Crystal record: AgTi4SnC2 (P-6m2)

AgTi4SnC2 was modelled from MgTi4SnC2 (P-6m2) by replacing Mg by Ag.

r2SCAN: meta-GGA DFT (our DFT code), gave the structure
PBEsol: plane-wave DFT (our DFT code), relaxed for itself

Computing times, on virtual CPUs of a shared AMD EPYC server
Method | k-points | One run
r2SCAN (our DFT code) | 14×14×3 | 52 s on 1 CPU
PBEsol (our DFT code) | 14×14×3 | 38 s on 1 CPU
mBEEF (VASP) | 14×14×3 | not given
r2SCAN+rVV10 (our DFT code) | 14×14×3 | 40 s on 1 CPU
HSE06 (our DFT code) | 11×11×3 | 64 s on 6 CPUs
One run is the wall time to compute the 8-atom cell from scratch, at fixed geometry with those k-points, plus any analysis of its bands, orbitals and charges, which differs between methods.

The formation energy's elemental references include diamond-cubic C. The resistivity is only the part that phonons cause in a perfect, ordered crystal, by the Boltzmann equation with harmonic phonons and no thermal expansion. In tests, half of 74 compounds measured 1.1 to 2 times r2SCAN's value, or 1.2 to 2.1 times PBEsol's, in part from their defects. A quarter measured more, carbides often several times as much, and a few about a third less than was computed. The mean over directions is the inverse of the mean conductivity, and is near a polycrystal's value.

The crystal is hexagonal (P-6m2). Its primitive cell in JSON:
{"lattice_angstrom": [[3.1055, 0.0, 0.0], [-1.5527, 2.6894, 0.0], [0.0, 0.0, 13.9039]], "species": ["C", "C", "Ag", "Ti", "Ti", "Ti", "Ti", "Sn"], "fractional": [[0.6667, 0.3333, 0.2498], [0.6667, 0.3333, 0.7502], [0.0, 0.0, 0.0], [0.0, 0.0, 0.3314], [0.0, 0.0, 0.6686], [0.3333, 0.6667, 0.1685], [0.3333, 0.6667, 0.8315], [0.3333, 0.6667, 0.5]]}

Property | r2SCAN | PBEsol
Formation energy (eV/atom) | −0.694 | −0.675
Volume per atom (Å³) | 14.52 | 14.15
Resistivity from phonons at 300 K (mean over directions), in μΩ cm | 39.3 | 34.6
Bulk modulus (GPa) | n/a | 144

It has no band gap in r2SCAN, and the states at the Fermi level are mainly Ti d. It has none in HSE06 either.

At 0 K, r2SCAN finds no imaginary vibration in a supercell of 400 atoms.